La2Y3LuO9 (P3m1)

The starting structure is that of La2O3 (P-3m1), with 1/2 of the La replaced by Y and 1/6 of the La replaced by Lu in one ordered arrangement.

Structure relaxed by r2SCAN in the program VASP. Also run on that structure: the hybrid HSE06@PBE (GPAW). Relaxed separately: PBEsol (GPAW).

Computing times, on virtual CPUs of a shared Intel Xeon server
Method | k-points | One run
r2SCAN (VASP) | 9×9×2 | not given
r2SCAN (GPAW) | 9×9×2 | 34 min on 8 CPUs
PBEsol (GPAW) | 9×9×2 | 6.3 min on 8 CPUs
mBJ (VASP) | 9×9×2 | not given
HSE06@PBE (GPAW) | 5×5×1 | 5.2 min on 6 CPUs
One run is the wall time to compute the 15-atom cell from scratch, at fixed geometry with those k-points, plus any analysis of its bands, orbitals and charges, which differs between methods.

The crystal is trigonal (P3m1). Its primitive cell in fractional coordinates:
a, b, c = 3.741, 3.741, 17.774 Å; α, β, γ = 90°, 90°, 120°
O 0.3333 0.6667 0.8847
O 0.6667 0.3333 0.7834
O 0 0 0.0158
O 0.3333 0.6667 0.5392
O 0.6667 0.3333 0.4427
O 0 0 0.6529
O 0.3333 0.6667 0.2244
O 0.6667 0.3333 0.1288
O 0 0 0.3315
Y 0.3333 0.6667 0.4099
Y 0.6667 0.3333 0.5707
Y 0.3333 0.6667 0.0959
La 0.3333 0.6667 0.7405
La 0.6667 0.3333 0.926
Lu 0.6667 0.3333 0.2535

La has 7 O at 2.28 to 2.69 Å; Y has 7 O at 2.23 to 2.61 Å; Lu has 7 O at 2.22 to 2.57 Å.

At 0 K, the machine-learned potential SevenNet-0 finds no imaginary vibration in a supercell of 60 atoms.

Property | Method and value
Band gap (eV) | r2SCAN gives 4.56, HSE06@PBE gives 5.78, PBEsol gives 3.96
Formation energy (eV/atom) | r2SCAN gives −3.796, PBEsol gives −3.523
Volume per atom (Å³) | r2SCAN gives 14.36, PBEsol gives 14.02
Harmonic-mean electron mass (m_e) | r2SCAN gives 1.078, PBEsol gives 1.010
Harmonic-mean hole mass (m_e) | PBEsol gives 6.45

In r2SCAN the gap is direct; the valence edge is mainly O p; the conduction edge is mainly Y d and La d.